Triclinic Cs2CaSnO4 from first principles

This crystal was derived from K2CaSnO4 (P2/m) by replacing K by Cs, then rearranging the Ca and Sn atoms into a pattern of space group P-1.

Method
Structure relaxed by HSE06 in the program VASP. Relaxed separately: r2SCAN (VASP) and the machine-learned potential SevenNet-l3i5.

Computing times, on virtual CPUs of a shared Intel Xeon server
Method | k-points | One run
HSE06 (VASP) | 2×2×2 | 16 min on 16 CPUs
r2SCAN (VASP) | 4×4×3 | 3.6 min on 16 CPUs
MS-B86bl (VASP) | 4×4×3 | 7.4 min on 8 CPUs
HSE12s (VASP) | 2×2×2 | 9.4 min on 16 CPUs
SevenNet-l3i5 | n/a | under 1 s on 1 CPU
One run is the wall time to compute the 24-atom cell from scratch, at fixed geometry with those k-points, plus any analysis of its bands, orbitals and charges, which differs between methods. Semilocal runs correct the energies, forces and stresses of HSE06 (VASP) for a coarse k-mesh, and a single run's time leaves them out.

The HSE06 k-mesh is coarse, which can put its gap about 0.1 eV off.

Structure
data_Cs2CaSnO4
_symmetry_space_group_name_H-M 'P-1'
_symmetry_Int_Tables_number 2
_cell_length_a 6.969
_cell_length_b 7.861
_cell_length_c 9.077
_cell_angle_alpha 100
_cell_angle_beta 100.87
_cell_angle_gamma 116.29
loop_
_atom_site_label
_atom_site_fract_x
_atom_site_fract_y
_atom_site_fract_z
O1 0.3985 0.6665 0.1578
O2 0.3215 0.3405 0.5085
O3 0.0013 0.6666 0.7989
O4 0.1688 0.3417 0.8647
O5 0.4469 0.3421 0.1783
O6 0.2385 0.672 0.4681
Cs1 0 0 0
Cs2 0.6709 0.0041 0.6708
Cs3 0.8365 0.0052 0.3377
Cs4 0.5 0 0
Ca1 0 0.5 0
Sn1 0.3381 0.5016 0.3332
Sn2 0.5 0.5 0
Ca2 0.1647 0.4996 0.6645

Stability
At 0 K, SevenNet-l3i5 finds no imaginary vibration at the zone centre.

Properties
Property | HSE06 | r2SCAN | SevenNet-l3i5
Band gap (eV) | 3.93 | 2.94 | n/a
Formation energy (eV/atom) | −1.823 | −2.026 | −1.792
Volume per atom (Å³) | 17.45 | 17.57 | 18.04
Bulk modulus (GPa) | n/a | n/a | 70
Harmonic-mean electron mass (m_e) | n/a | 0.378 | n/a

In HSE06 the gap is direct in this ordered cell; the valence edge is mainly O p.